HfW3N4 (C2/m)

This crystal was derived from HfMo3N4 (C2/m; itself made from MoN by substitution) by replacing Mo by W.

Method
Structure relaxed by r2SCAN in the program VASP. Relaxed separately: PBEsol (VASP) and the machine-learned potential PET-MAD-S 1.6.

Computing times, on virtual CPUs of a shared Intel Xeon server
Method | k-points | One run
r2SCAN (VASP) | 12×8×12 | 3.8 min on 8 CPUs
PBEsol (VASP) | 12×8×12 | 2.9 min on 6 CPUs
MS2 (VASP) | 12×8×12 | 6.2 min on 4 CPUs
PET-MAD-S 1.6 | n/a | under 1 s on 1 CPU
One run is the wall time to compute the 8-atom cell from scratch, at fixed geometry with those k-points, plus any analysis of its bands, orbitals and charges, which differs between methods.

The density of states is a broadened average over interpolated bands, and can be 20% or more from the value at the Fermi level itself.

Properties
Formation energy (eV/atom): r2SCAN gives −0.612, PBEsol gives −0.725, PET-MAD-S 1.6 gives −0.629
Volume per atom (Å³): r2SCAN gives 10.52, PBEsol gives 10.31, PET-MAD-S 1.6 gives 10.48
Bulk modulus (GPa): PET-MAD-S 1.6 gives 308
Density of states at E_F (states/eV per atom): r2SCAN gives 0.37, PBEsol gives 0.38

It has no band gap in r2SCAN, and the states at the Fermi level are mainly W d. Local-orbital vdW-DF-cx in the program SIESTA disagrees on the formation energy, giving −0.922 eV/atom.

Stability
At 0 K, PET-MAD-S 1.6 finds it unstable, with imaginary vibration in a supercell of 32 atoms (down to 135i cm⁻¹).

Structure
The crystal is monoclinic (C2/m). Its primitive cell in fractional coordinates:
a, b, c = 2.915, 4.98, 6.483 Å; α, β, γ = 112.81°, 102.99°, 90°
N 0.3672 0.7007 0.7344
N 0.1242 0.7836 0.2485
N 0.8758 0.2164 0.7515
N 0.6328 0.2993 0.2656
W 0.7497 0.769 0.4994
W 0.2503 0.231 0.5006
W 0.5 0.5 0
Hf 0 0 0